Crystal record: Ti3GeN2 (P63/mmc)

The starting structure is a calculated one from the Open Quantum Materials Database.

Method
We optimised the atoms and lattice with plane-wave r2SCAN in our DFT code, keeping the symmetry. For comparison we relaxed it with PBEsol (our DFT code).

Computing times, on virtual CPUs of a shared AMD EPYC server
Method | k-points | One run
r2SCAN (our DFT code) | 13×13×2 | 40 s on 1 CPU
PBEsol (our DFT code) | 13×13×2 | 29 s on 1 CPU
MS-PBEl (VASP) | 13×13×2 | not given
r2SCAN+SOC (our DFT code) | 13×13×2 | 68 s on 2 CPUs
HSE06 (our DFT code) | 12×12×2 | 34 s on 6 CPUs
One run is the wall time to compute the 12-atom cell from scratch, at fixed geometry with those k-points, plus any analysis of its bands, orbitals and charges, which differs between methods.

The resistivity is only the part that phonons cause in a perfect, ordered crystal, by the Boltzmann equation with harmonic phonons and no thermal expansion. In tests, half of 74 compounds measured 1.1 to 2 times r2SCAN's value, or 1.2 to 2.1 times PBEsol's, in part from their defects. A quarter measured more, carbides often several times as much, and a few about a third less than was computed. The mean over directions is the inverse of the mean conductivity, and is near a polycrystal's value.

Structure
data_Ti3GeN2
_symmetry_space_group_name_H-M 'P63/mmc'
_symmetry_Int_Tables_number 194
_cell_length_a 2.999
_cell_length_b 2.999
_cell_length_c 17.878
_cell_angle_alpha 90
_cell_angle_beta 90
_cell_angle_gamma 120
loop_
_atom_site_label
_atom_site_fract_x
_atom_site_fract_y
_atom_site_fract_z
N1 0.6667 0.3333 0.0685
Ti1 0 0 0
Ti2 0.3333 0.6667 0.1341
Ge1 0 0 0.25

Stability
At 0 K, r2SCAN finds no imaginary vibration in a supercell of 600 atoms.

Properties
Formation energy (eV/atom): r2SCAN gives −1.514, PBEsol gives −1.543
Volume per atom (Å³): r2SCAN gives 11.60, PBEsol gives 11.38
Resistivity from phonons at 300 K (mean over directions), in μΩ cm: r2SCAN gives 42.9, PBEsol gives 36.7
Bulk modulus (GPa): PBEsol gives 211

It has no band gap in r2SCAN, and the states at the Fermi level are mainly Ti d. It has none in HSE06 either.